Relaxed structures: Ni2GeSi

The outermost plane of Ge on both faces of a (100) film of Ni2GeSi was replaced by Ti, V or Pd. The film has 16 atoms in its cell. They relaxed, at the in-plane lattice that an earlier step gave it.

A (100) film of Ni2GeSi, about 9 Å thick, relaxed in PBEsol:
16
Lattice="4.52 0 0 0 4.6003 0 0 0 20.7627" pbc="T T F"
Ge 3.73 1.894 6.352
Ni 2.847 4.134 6.804
Si 0.611 4.19 7.188
Ni 1.564 1.784 7.508
Si 3.078 0.544 8.792
Ni 3.924 2.837 8.772
Ge 1.62 2.852 9.603
Ni 0.706 0.547 9.777
Ni 2.966 4.272 10.986
Ge 3.88 1.966 11.159
Ni 1.664 1.982 11.991
Si 0.818 4.275 11.97
Ni 3.824 3.034 13.255
Si 2.871 0.629 13.575
Ni 0.587 0.685 13.959
Ge 1.47 2.925 14.411

A (100) film of Ni2GeSi, about 9 Å thick, with Ti for the outermost Ge, relaxed in PBEsol:
16
Lattice="4.52 0 0 0 4.6003 0 0 0 21.0598" pbc="T T F"
Ti 3.768 1.638 6.602
Ni 2.797 3.979 6.946
Si 0.566 3.923 6.956
Ni 1.501 1.664 7.63
Ni 3.912 2.738 8.844
Si 3.16 0.466 8.915
Ge 1.596 2.881 9.717
Ni 0.781 0.595 10.017
Ni 3.041 4.224 11.043
Ge 3.856 1.938 11.343
Si 0.9 4.353 12.145
Ni 1.652 2.081 12.216
Ni 3.761 3.154 13.43
Ni 0.537 0.84 14.114
Si 2.826 0.896 14.104
Ti 1.508 3.181 14.458

A (100) film of Ni2GeSi, about 9 Å thick, with V for the outermost Ge, spin-polarized, relaxed in PBEsol:
16
Lattice="4.52 0 0 0 4.6003 0 0 0 21.0598" pbc="T T F"
V 3.78 1.571 6.702
Si 0.5 3.885 6.969
Ni 2.732 3.923 7.041
Ni 1.493 1.644 7.647
Si 3.176 0.522 8.921
Ni 3.975 2.807 8.945
Ge 1.661 2.873 9.689
Ni 0.762 0.57 9.988
Ni 3.022 4.249 11.071
Ge 3.921 1.946 11.371
Ni 1.715 2.012 12.115
Si 0.916 4.297 12.139
Ni 3.753 3.175 13.412
Ni 0.472 0.896 14.019
Si 2.76 0.934 14.091
V 1.52 3.248 14.357

A (100) film of Ni2GeSi, about 9 Å thick, with Pd for the outermost Ge, relaxed in PBEsol:
16
Lattice="4.52 0 0 0 4.6003 0 0 0 21.0598" pbc="T T F"
Pd 3.798 1.6 6.655
Si 0.253 3.945 6.935
Ni 2.464 3.788 7.31
Ni 1.509 1.459 7.797
Si 3.326 0.604 8.864
Ni 4.127 2.889 9.007
Ge 1.811 2.861 9.641
Ni 0.793 0.544 10.017
Ni 3.053 4.274 11.043
Ge 4.071 1.958 11.419
Ni 1.867 1.93 12.053
Si 1.066 4.215 12.196
Ni 3.769 3.36 13.263
Ni 0.204 1.03 13.75
Si 2.513 0.874 14.125
Pd 1.538 3.219 14.405
